Relaxed structures: MoPd3

Films of MoPd3 with (100) faces were cut to different thicknesses. Each has the bulk's composition, and bare surfaces. The in-plane lattice was held at the bulk's, and all atoms relaxed.

MoPd3 (I4/mmm), relaxed in r2SCAN (VASP):
{"group": "I4/mmm", "cell": {"a": 3.851, "c": 8.01}, "sites": [["Mo", "2a", 0, 0, 0], ["Pd", "2b", 0, 0, 0.5], ["Pd", "4d", 0, 0.5, 0.25]]}

MoPd3 (I4/mmm), relaxed in vdW-DF3-opt2 (Quantum ESPRESSO):
{"group": "I4/mmm", "cell": {"a": 3.853, "c": 7.984}, "sites": [["Mo", "2a", 0, 0, 0], ["Pd", "2b", 0, 0, 0.5], ["Pd", "4d", 0, 0.5, 0.25]]}

The (100) surface of MoPd3 (I4/mmm), 3.8 Å film, relaxed in r2SCAN (VASP):
8
Lattice="8.0098 0 0 0 3.8506 0 0 0 14.9128" pbc="T T F"
Pd 0 1.925 6.171
Pd 2.27 0 6.527
Pd 5.74 0 6.527
Mo 4.005 1.925 7.082
Mo 0 0 7.831
Pd 1.735 1.925 8.386
Pd 6.275 1.925 8.386
Pd 4.005 0 8.741

The (100) surface of MoPd3 (I4/mmm), 3.8 Å film, relaxed in PBEsol (GPAW):
8
Lattice="7.9228 0 0 0 3.8295 0 0 0 14.9128" pbc="T T F"
Pd 0 1.915 6.222
Pd 2.222 0 6.528
Pd 5.7 0 6.528
Mo 3.961 1.915 7.035
Mo 0 0 7.878
Pd 1.739 1.915 8.385
Pd 6.184 1.915 8.385
Pd 3.961 0 8.691

The (100) surface of MoPd3 (I4/mmm), 3.8 Å film, relaxed in vdW-DF3-opt2 (Quantum ESPRESSO):
8
Lattice="7.984 0 0 0 3.8532 0 0 0 14.9128" pbc="T T F"
Pd 0 1.927 6.186
Pd 2.253 0 6.517
Pd 5.731 0 6.517
Mo 3.992 1.927 7.062
Mo 0 0 7.85
Pd 1.739 1.927 8.396
Pd 6.246 1.927 8.396
Pd 3.992 0 8.727

The (100) surface of MoPd3 (I4/mmm), 5.7 Å film, relaxed in r2SCAN (VASP):
12
Lattice="8.0098 0 0 0 3.8506 0 0 0 16.8257" pbc="T T F"
Pd 2.13 0 6.475
Pd 5.88 0 6.475
Pd 0 1.925 6.556
Mo 4.005 1.925 6.61
Mo 0 0 8.413
Pd 4.005 0 8.413
Pd 2.021 1.925 8.413
Pd 5.989 1.925 8.413
Mo 4.005 1.925 10.216
Pd 0 1.925 10.27
Pd 2.13 0 10.35
Pd 5.88 0 10.35

The (100) surface of MoPd3 (I4/mmm), 5.7 Å film, relaxed in PBEsol (GPAW):
12
Lattice="7.9228 0 0 0 3.8295 0 0 0 16.8257" pbc="T T F"
Pd 2.094 0 6.497
Pd 5.829 0 6.497
Pd 0 1.915 6.559
Mo 3.961 1.915 6.612
Mo 0 0 8.413
Pd 3.961 0 8.413
Pd 1.999 1.915 8.413
Pd 5.924 1.915 8.413
Mo 3.961 1.915 10.213
Pd 2.094 0 10.328
Pd 5.829 0 10.328
Pd 0 1.915 10.267

The (100) surface of MoPd3 (I4/mmm), 5.7 Å film, relaxed in vdW-DF3-opt2 (Quantum ESPRESSO):
12
Lattice="7.984 0 0 0 3.8532 0 0 0 16.8257" pbc="T T F"
Pd 2.117 0 6.471
Pd 5.867 0 6.471
Pd 0 1.927 6.546
Mo 3.992 1.927 6.602
Mo 0 0 8.413
Pd 3.992 0 8.413
Pd 2.012 1.927 8.413
Pd 5.972 1.927 8.413
Mo 3.992 1.927 10.224
Pd 0 1.927 10.28
Pd 2.117 0 10.355
Pd 5.867 0 10.355

The (100) surface of MoPd3 (I4/mmm), 7.7 Å film, relaxed in r2SCAN (VASP):
16
Lattice="8.0098 0 0 0 3.8506 0 0 0 18.7385" pbc="T T F"
Pd 0 1.925 6.448
Pd 2.185 0 6.474
Pd 5.825 0 6.474
Mo 4.005 1.925 6.687
Mo 0 0 8.168
Pd 2.037 1.925 8.389
Pd 5.973 1.925 8.389
Pd 4.005 0 8.554
Pd 0 1.925 10.184
Pd 1.968 0 10.35
Pd 6.041 0 10.35
Mo 4.005 1.925 10.571
Mo 0 0 12.052
Pd 4.005 0 12.291
Pd 1.82 1.925 12.265
Pd 6.19 1.925 12.265

The (100) surface of MoPd3 (I4/mmm), 7.7 Å film, relaxed in PBEsol (GPAW):
16
Lattice="7.9228 0 0 0 3.8295 0 0 0 18.7385" pbc="T T F"
Pd 2.142 0 6.501
Pd 5.781 0 6.501
Pd 0 1.915 6.467
Mo 3.961 1.915 6.683
Mo 0 0 8.194
Pd 2.009 1.915 8.4
Pd 5.914 1.915 8.4
Pd 3.961 0 8.533
Pd 0 1.915 10.206
Pd 1.952 0 10.339
Pd 5.97 0 10.339
Mo 3.961 1.915 10.544
Mo 0 0 12.056
Pd 1.82 1.915 12.237
Pd 6.103 1.915 12.237
Pd 3.961 0 12.271

The (100) surface of MoPd3 (I4/mmm), 7.7 Å film, relaxed in vdW-DF3-opt2 (Quantum ESPRESSO):
16
Lattice="7.984 0 0 0 3.8532 0 0 0 18.7385" pbc="T T F"
Pd 0 1.927 6.445
Pd 2.169 0 6.469
Pd 5.815 0 6.469
Mo 3.992 1.927 6.672
Mo 0 0 8.182
Pd 2.026 1.927 8.393
Pd 5.958 1.927 8.393
Pd 3.992 0 8.539
Pd 0 1.927 10.199
Pd 1.966 0 10.345
Pd 6.018 0 10.345
Mo 3.992 1.927 10.557
Mo 0 0 12.066
Pd 3.992 0 12.294
Pd 1.823 1.927 12.27
Pd 6.161 1.927 12.27
